FePd5Pb (P4/mmm)

FePd5Pb was built from FePd5Sb (P4/mmm) by replacing Sb by Pb.

r2SCAN: meta-GGA DFT, gave the structure
HSE06: hybrid DFT, relaxed for itself
PBEsol: plane-wave DFT, relaxed for itself
MACE-MPA-0: machine-learned potential, relaxed for itself

Computing times, on virtual CPUs of a shared AMD EPYC server
Method | k-points | One run
r2SCAN | 9×9×2 | 2 min on 2 CPUs
PBEsol | 9×9×2 | 2.1 min on 1 CPU
r2SCAN+rVV10 | 9×9×2 | 77 s on 2 CPUs
HSE03 | 9×9×2 | 92 s on 16 CPUs
HSE06 | 9×9×2 | 87 s on 16 CPUs
MACE-MPA-0 | n/a | under 1 s on 1 CPU
PBEsol+DMFT (w2dynamics) | 10×10×6 | not given
One run is the wall time to compute the 14-atom cell from scratch, at fixed geometry with those k-points, plus any analysis of its bands, orbitals and charges, which differs between methods. DMFT's k-points and times are for primitive cells, which can have fewer atoms, and one run covers its bands and all the iterations of its loop.

HSE06 tends to make a metal's bands too wide and its moments too large, so a GGA is often nearer to measurement. The density of states is a broadened average over interpolated bands, and can be 20% or more from the value at the Fermi level itself. Bulk FePd5Pb was computed with one antiparallel order, which can lower its symmetry. At its relaxed geometry under PBEsol, the parallel order ends within 15 meV per magnetic atom, so the true order is left open.

Property | r2SCAN | HSE06 | PBEsol | MACE-MPA-0
Formation energy (eV/atom) | −0.183 | −0.364 | −0.106 | −0.120
Volume per atom (Å³) | 16.92 | 16.96 | 16.49 | 17.53
Bulk modulus (GPa) | 139 | n/a | 150 | 116
Density of states within 0.4 eV of E_F (states/eV per atom) | 0.51 | 0.29 | 0.64 | n/a
Shear modulus (GPa) | 51 | n/a | 56 | 43
Debye temperature from elasticity (K) | 278 | n/a | 291 | 257

It has no band gap in r2SCAN. It has none in HSE03 or HSE06 either. Dynamical mean-field theory (PBEsol+DMFT in w2dynamics; U = 6.6 eV and J = 0.82 eV on Fe d; U = 5.1 eV and J = 0.7 eV on Pd d) describes the paramagnet at 600 K. Such results depend on U and J. The paramagnet is a metal whose carriers scatter strongly off the large moments of Fe, so no mass enhancement is given. It has unscreened d moments of up to 3.1 μB.

At 0 K, PBEsol finds no imaginary vibration at the zone centre.

The crystal is tetragonal (P4/mmm). Its 14-atom cell in fractional coordinates:
a, b, c = 3.918, 3.918, 15.431 Å; α, β, γ = 90°, 90°, 90°
Fe 0 0 0
Fe 0 0 0.5
Pd 0.5 0.5 0
Pd 0 0.5 0.1215
Pd 0 0.5 0.3785
Pd 0.5 0 0.1215
Pd 0.5 0 0.3785
Pd 0.5 0.5 0.5
Pd 0 0.5 0.6215
Pd 0 0.5 0.8785
Pd 0.5 0 0.6215
Pd 0.5 0 0.8785
Pb 0.5 0.5 0.25
Pb 0.5 0.5 0.75